Crystal record: FeCu3 (Pm-3m)

This crystal was built from Cu (Fm-3m) by replacing 25% of the Cu by Fe in an ordered pattern.

Method
PBEsol: plane-wave DFT (VASP), gave the structure

Computing times, on virtual CPUs of a shared server
Method | k-points | One run
PBEsol (VASP) | 10×10×10 | 50 s on 1 CPU
One run is the wall time to compute the 4-atom cell from scratch, at fixed geometry with those k-points, plus any analysis of its bands, orbitals and charges, which differs between methods.

The plasma energy is the unscreened one, from the bands' slopes on the Fermi surface, which was sampled on a fine grid of its own, and not on the k-mesh. It is not the plasmon's energy, which is shifted by transitions between bands. Among metals that have been measured, Drude fits to optical data mostly come within 10% of such values for simple and noble metals. They are up to about 40% lower for transition metals and their compounds, and lower still for strongly correlated ones. Bulk FeCu3 was computed with parallel spins. At its relaxed geometry under PBEsol, the lower of two antiparallel starts ends about 110 meV per magnetic atom lower, so the moment, gap and stability given are not the ground state's.

Structure
data_FeCu3
_symmetry_space_group_name_H-M 'Pm-3m'
_symmetry_Int_Tables_number 221
_cell_length_a 3.583
_cell_length_b 3.583
_cell_length_c 3.583
_cell_angle_alpha 90
_cell_angle_beta 90
_cell_angle_gamma 90
loop_
_atom_site_label
_atom_site_fract_x
_atom_site_fract_y
_atom_site_fract_z
Fe1 0 0 0
Cu1 0 0.5 0.5

Stability
At 0 K, PBEsol finds no imaginary vibration at the zone centre. In PBEsol it is unstable against its elements.

Properties
Property | PBEsol
Formation energy (eV/atom) | 0.236
Spin moment per atom (μB) | 0.65
Volume per atom (Å³) | 11.50
Drude plasma energy (mean over directions), in eV | 5.17

It has no band gap in PBEsol, and the states at the Fermi level are mainly Fe d and Cu d.